Relaxed structures: Ir4CoAl5

In Ir4CoAl5, one Co atom in 4 was replaced by Fe or Cu. All runs used one cell of 40 atoms, in which the atoms and the lattice relaxed.

Fe substituting for Co in Ir4CoAl5 (P4/mmm), 1 in 4, spin-polarized, relaxed in r2SCAN (doubtful):
{"group": "I4/mmm", "cell": {"a": 5.924, "c": 29.725}, "sites": [["Al", "8f", 0.25, 0.25, 0.25], ["Al", "16m", 0.2495, 0.2495, 0.0453], ["Al", "16m", 0.25, 0.25, 0.3524], ["Co", "2b", 0, 0, 0.5], ["Co", "4c", 0, 0.5, 0], ["Fe", "2a", 0, 0, 0], ["Ir", "4e", 0, 0, 0.0979], ["Ir", "4e", 0, 0, 0.1993], ["Ir", "4e", 0, 0, 0.3007], ["Ir", "4e", 0, 0, 0.4026], ["Ir", "8g", 0, 0.5, 0.0976], ["Ir", "8g", 0, 0.5, 0.1993]]}

Fe substituting for Co in Ir4CoAl5 (P4/mmm), 1 in 4, spin-polarized, relaxed in PBEsol:
{"group": "I4/mmm", "cell": {"a": 5.917, "c": 29.588}, "sites": [["Al", "8f", 0.25, 0.25, 0.25], ["Al", "16m", 0.249, 0.249, 0.0451], ["Al", "16m", 0.2499, 0.2499, 0.3525], ["Co", "2b", 0, 0, 0.5], ["Co", "4c", 0, 0.5, 0], ["Fe", "2a", 0, 0, 0], ["Ir", "4e", 0, 0, 0.0975], ["Ir", "4e", 0, 0, 0.1992], ["Ir", "4e", 0, 0, 0.301], ["Ir", "4e", 0, 0, 0.4031], ["Ir", "8g", 0, 0.5, 0.0972], ["Ir", "8g", 0, 0.5, 0.1991]]}

Cu substituting for Co in Ir4CoAl5 (P4/mmm), 1 in 4, spin-polarized, relaxed in r2SCAN:
{"group": "I4/mmm", "cell": {"a": 5.926, "c": 29.923}, "sites": [["Al", "8f", 0.25, 0.25, 0.25], ["Al", "16m", 0.2457, 0.2457, 0.4537], ["Al", "16m", 0.2492, 0.2492, 0.1482], ["Co", "2b", 0, 0, 0.5], ["Co", "4c", 0, 0.5, 0], ["Cu", "2a", 0, 0, 0], ["Ir", "4e", 0, 0, 0.0977], ["Ir", "4e", 0, 0, 0.1998], ["Ir", "4e", 0, 0, 0.3005], ["Ir", "4e", 0, 0, 0.4011], ["Ir", "8g", 0, 0.5, 0.0981], ["Ir", "8g", 0, 0.5, 0.1995]]}

Cu substituting for Co in Ir4CoAl5 (P4/mmm), 1 in 4, spin-polarized, relaxed in PBEsol:
{"group": "I4/mmm", "cell": {"a": 5.929, "c": 29.627}, "sites": [["Al", "8f", 0.25, 0.25, 0.25], ["Al", "16m", 0.247, 0.247, 0.4545], ["Al", "16m", 0.2491, 0.2491, 0.1477], ["Co", "2b", 0, 0, 0.5], ["Co", "4c", 0, 0.5, 0], ["Cu", "2a", 0, 0, 0], ["Ir", "4e", 0, 0, 0.0972], ["Ir", "4e", 0, 0, 0.1997], ["Ir", "4e", 0, 0, 0.3011], ["Ir", "4e", 0, 0, 0.4023], ["Ir", "8g", 0, 0.5, 0.0971], ["Ir", "8g", 0, 0.5, 0.1991]]}
